Relaxed structures: Ti2NbN3

Films of Ti2NbN3 with (001) faces were cut to different thicknesses. Each has the bulk's composition, and bare surfaces. The in-plane lattice was held at the bulk's, and all atoms relaxed.

The (001) surface of Ti2NbN3 (I4/mmm), 19.2 Å film, relaxed in PBEsol (Quantum ESPRESSO):
18
Lattice="3.0236 0 0 0 3.0236 0 0 0 30.1216" pbc="T T F"
N 1.512 1.512 6.446
Ti 0 0 6.653
N 0 0 8.673
Nb 1.512 1.512 8.668
Ti 0 0 10.827
N 1.512 1.512 10.843
N 0 0 12.892
Ti 1.512 1.512 12.915
Nb 0 0 15.061
N 1.512 1.512 15.061
N 0 0 17.229
Ti 1.512 1.512 17.206
Ti 0 0 19.295
N 1.512 1.512 19.279
N 0 0 21.449
Nb 1.512 1.512 21.454
Ti 0 0 23.468
N 1.512 1.512 23.676
